Relaxed structures: SiSe2

A uniaxial stress strained SiSe2 along [001]. Positive strain is tensile. The atoms and the rest of the lattice relaxed, so that the only stress is the imposed one.

SiSe2 (Ibam), relaxed in PBE+D3 (VASP):
{"group": "Ibam", "cell": {"a": 5.824, "b": 10.077, "c": 5.871}, "sites": [["Se", "8j", 0.22, 0.1215, 0], ["Si", "4a", 0, 0, 0.25]]}

SiSe2 (Ibam), -1.2% uniaxial strain along [001], relaxed in PBE+D3(BJ) (GPAW) (doubtful):
{"group": "Ibam", "cell": {"a": 5.801, "b": 9.533, "c": 5.77}, "sites": [["Se", "8j", 0.2256, 0.1273, 0], ["Si", "4a", 0, 0, 0.25]]}

SiSe2 (Ibam), -1.2% uniaxial strain along [001], relaxed in PBE+D3 (VASP):
{"group": "Ibam", "cell": {"a": 5.778, "b": 10.182, "c": 5.801}, "sites": [["Se", "8j", 0.2217, 0.1216, 0], ["Si", "4a", 0, 0, 0.25]]}

SiSe2 (Ibam), -1.2% uniaxial strain along [001], relaxed in r2SCAN+D3(BJ) (VASP):
{"group": "Ibam", "cell": {"a": 5.853, "b": 9.822, "c": 5.767}, "sites": [["Se", "8j", 0.2184, 0.1234, 0], ["Si", "4a", 0, 0, 0.25]]}

SiSe2 (Ibam), -2.4% uniaxial strain along [001], relaxed in PBE+D3(BJ) (GPAW):
{"group": "Ibam", "cell": {"a": 5.697, "b": 9.736, "c": 5.7}, "sites": [["Se", "8j", 0.2285, 0.1269, 0], ["Si", "4a", 0, 0, 0.25]]}

SiSe2 (Ibam), -2.4% uniaxial strain along [001], relaxed in PBE+D3 (VASP):
{"group": "Ibam", "cell": {"a": 5.731, "b": 10.284, "c": 5.731}, "sites": [["Se", "8j", 0.2235, 0.1218, 0], ["Si", "4a", 0, 0, 0.25]]}

SiSe2 (Ibam), -2.4% uniaxial strain along [001], relaxed in r2SCAN+D3(BJ) (VASP):
{"group": "Ibam", "cell": {"a": 5.782, "b": 9.967, "c": 5.697}, "sites": [["Se", "8j", 0.2207, 0.1233, 0], ["Si", "4a", 0, 0, 0.25]]}

SiSe2 (Ibam), -3.6% uniaxial strain along [001], relaxed in PBE+D3(BJ) (GPAW):
{"group": "Ibam", "cell": {"a": 5.623, "b": 9.888, "c": 5.63}, "sites": [["Se", "8j", 0.2308, 0.1268, 0], ["Si", "4a", 0, 0, 0.25]]}

SiSe2 (Ibam), -3.6% uniaxial strain along [001], relaxed in PBE+D3 (VASP):
{"group": "Ibam", "cell": {"a": 5.698, "b": 10.364, "c": 5.66}, "sites": [["Se", "8j", 0.2251, 0.122, 0], ["Si", "4a", 0, 0, 0.25]]}

SiSe2 (Ibam), -3.6% uniaxial strain along [001], relaxed in r2SCAN+D3(BJ) (VASP):
{"group": "Ibam", "cell": {"a": 5.719, "b": 10.097, "c": 5.627}, "sites": [["Se", "8j", 0.2229, 0.1232, 0], ["Si", "4a", 0, 0, 0.25]]}

SiSe2 (Ibam), -3.6% uniaxial strain along [001], other dimensions held, relaxed in PBE+D3(BJ) (GPAW):
{"group": "Ibam", "cell": {"a": 5.849, "b": 9.427, "c": 5.63}, "sites": [["Se", "8j", 0.2268, 0.1296, 0], ["Si", "4a", 0, 0, 0.25]]}

SiSe2 (Ibam), -3.6% uniaxial strain along [001], other dimensions held, relaxed in PBE+D3 (VASP):
{"group": "Ibam", "cell": {"a": 5.835, "b": 10.067, "c": 5.66}, "sites": [["Se", "8j", 0.223, 0.1236, 0], ["Si", "4a", 0, 0, 0.25]]}

SiSe2 (Ibam), -3.6% uniaxial strain along [001], other dimensions held, relaxed in r2SCAN+D3(BJ) (VASP):
{"group": "Ibam", "cell": {"a": 5.926, "b": 9.667, "c": 5.627}, "sites": [["Se", "8j", 0.2191, 0.126, 0], ["Si", "4a", 0, 0, 0.25]]}
